Cubic AuCuSi from first principles

The starting structure is a calculated one from the Open Quantum Materials Database.

Our DFT code relaxed the cell in r2SCAN, with our DFT code's soft PAW datasets, plane waves to 500 eV, Gaussian smearing of 0.1 eV. That geometry also served for the hybrid HSE06 (our DFT code). A copy was also relaxed with PBEsol (our DFT code) and the machine-learned potential SevenNet-0.

Computing times, on virtual CPUs of a shared Intel Xeon server
Method | k-points | One run
r2SCAN (our DFT code) | 11×11×11 | 35 s on 1 CPU
r2SCAN (GPAW) | 11×11×11 | not given
PBEsol (our DFT code) | 11×11×11 | 20 s on 1 CPU
r2SCAN+rVV10+SOC (our DFT code) | 11×11×11 | 48 s on 1 CPU
HSE06 (our DFT code) | 10×10×10 | 48 s on 4 CPUs
SevenNet-0 | n/a | under 1 s on 1 CPU
One run is the wall time to compute the 3-atom cell from scratch, at fixed geometry with those k-points, plus any analysis of its bands, orbitals and charges, which differs between methods.

HSE06 tends to make a metal's bands too wide and its moments too large, so a GGA is often nearer to measurement. The density of states is a broadened average over interpolated bands, and can be 20% or more from the value at the Fermi level itself.

The crystal is cubic (F-43m). Its primitive cell in JSON:
{"lattice_angstrom": [[0.0, 2.8713, 2.8713], [2.8713, 0.0, 2.8713], [2.8713, 2.8713, 0.0]], "species": ["Si", "Cu", "Au"], "fractional": [[0.75, 0.75, 0.75], [0.0, 0.0, 0.0], [0.5, 0.5, 0.5]]}

Formation energy (eV/atom): r2SCAN gives 0.035, PBEsol gives −0.018, SevenNet-0 gives −0.056
Volume per atom (Å³): r2SCAN gives 15.78, PBEsol gives 15.55, SevenNet-0 gives 16.02
Bulk modulus (GPa): PBEsol gives 139, SevenNet-0 gives 105
Density of states at E_F (states/eV per atom): r2SCAN gives 0.35, HSE06 gives 0.30, PBEsol gives 0.36
Shear modulus (GPa): PBEsol gives 31, SevenNet-0 gives 11
Debye temperature from elasticity (K): PBEsol gives 236, SevenNet-0 gives 139
Highest phonon at Γ (cm⁻¹): PBEsol gives 292, SevenNet-0 gives 235

It has no band gap in r2SCAN. It has none in HSE06 either.

At 0 K, PBEsol finds no imaginary vibration at the zone centre. In r2SCAN it is unstable against its elements.